Relaxed structures: LuIn3

Films of LuIn3 with (111) faces were cut to different thicknesses. Each has the bulk's composition, and bare surfaces. The in-plane lattice was held at the bulk's, and all atoms relaxed.

LuIn3 (Pm-3m), relaxed in LDA (VASP):
{"group": "Pm-3m", "cell": {"a": 4.47}, "sites": [["In", "3c", 0, 0.5, 0.5], ["Lu", "1a", 0, 0, 0]]}

The (111) surface of LuIn3 (Pm-3m), 5.2 Å film, relaxed in LDA (VASP):
8
Lattice="6.3211 0 0 -3.1606 5.4743 0 0 0 15.5806" pbc="T T F"
In 0 1.712 6.376
In -1.678 4.618 6.376
In 1.678 4.618 6.376
Lu 3.161 1.825 6.903
Lu 0 3.65 8.678
In 1.482 0.856 9.205
In 4.839 0.856 9.205
In 3.161 3.763 9.205

The (111) surface of LuIn3 (Pm-3m), 7.7 Å film, relaxed in LDA (VASP):
12
Lattice="6.3211 0 0 -3.1606 5.4743 0 0 0 18.1613" pbc="T T F"
In 0 1.803 6.36
In -1.599 4.573 6.36
In 1.599 4.573 6.36
Lu 3.161 1.825 6.611
In 1.58 0.912 9.081
In 4.741 0.912 9.081
Lu 0 3.65 9.081
In 3.161 3.65 9.081
Lu 0 0 11.551
In 3.161 0.022 11.802
In 1.599 2.726 11.802
In 4.722 2.726 11.802

The (111) surface of LuIn3 (Pm-3m), 10.3 Å film, relaxed in LDA (VASP):
16
Lattice="6.3211 0 0 -3.1606 5.4743 0 0 0 20.7419" pbc="T T F"
In 0 1.819 6.316
In -1.585 4.565 6.316
In 1.585 4.565 6.316
Lu 3.161 1.825 6.602
In 1.559 0.9 9.04
In 4.762 0.9 9.04
In 3.161 3.674 9.04
Lu 0 3.65 9.138
Lu 0 0 11.604
In -1.559 2.749 11.702
In 1.559 2.749 11.702
In 0 5.45 11.702
Lu 3.161 1.825 14.139
In 0 1.83 14.426
In -1.576 4.559 14.426
In 1.576 4.559 14.426
